PdRuFe4 (Cmme)

This crystal was built from RuFe2 (Fmmm; itself made from Fe by substitution) by making a 2 + 2 superlattice of Ru and Pd (001) planes ({110} on the underlying cubic axes).

How was it computed?
The geometry is from PBE (VASP, 450 eV cutoff) under symmetry constraints. Values from the machine-learned potential MACE-MPA-0 follow a separate relaxation.

Computing times, on virtual CPUs of a shared server
Method | k-points | One run
PBE (VASP) | 12×12×1 | 4.6 min on 8 CPUs
MACE-MPA-0 | n/a | under 1 s on 1 CPU
One run is the wall time to compute the 12-atom cell from scratch, at fixed geometry with those k-points, plus any analysis of its bands, orbitals and charges, which differs between methods.

The density of states is a broadened average over interpolated bands, and can be 20% or more from the value at the Fermi level itself. The spins were started parallel, and another order may lie lower.

Where are the atoms?
data_PdRuFe4
_symmetry_space_group_name_H-M 'Cmme'
_symmetry_Int_Tables_number 67
_cell_length_a 2.912
_cell_length_b 4.293
_cell_length_c 24.927
_cell_angle_alpha 90
_cell_angle_beta 90
_cell_angle_gamma 90
loop_
_atom_site_label
_atom_site_fract_x
_atom_site_fract_y
_atom_site_fract_z
Fe1 0 0.25 0.4613
Fe2 0 0.75 0.0392
Fe3 0 0.25 0.2859
Fe4 0 0.75 0.2081
Pd1 0 0.25 0.6265
Ru1 0 0.25 0.1238

What does the calculation predict?
Property | PBE | MACE-MPA-0
Formation energy (eV/atom) | 0.113 | 0.119
Spin moment per atom (μB) | 1.89 | n/a
Volume per atom (Å³) | 12.98 | 13.20
Density of states within 0.4 eV of E_F (states/eV per atom) | 0.98 | n/a

It has no band gap in PBE. In Quantum ESPRESSO, PBE gives a formation energy of 0.237 eV/atom, a spin moment per atom of 1.43 μB and a density of states within 0.4 eV of E_F of 1.30 states/eV per atom.

What is known of its stability?
At 0 K, MACE-MPA-0 finds a vibration that is very soft or unstable. In PBE it is unstable against its elements.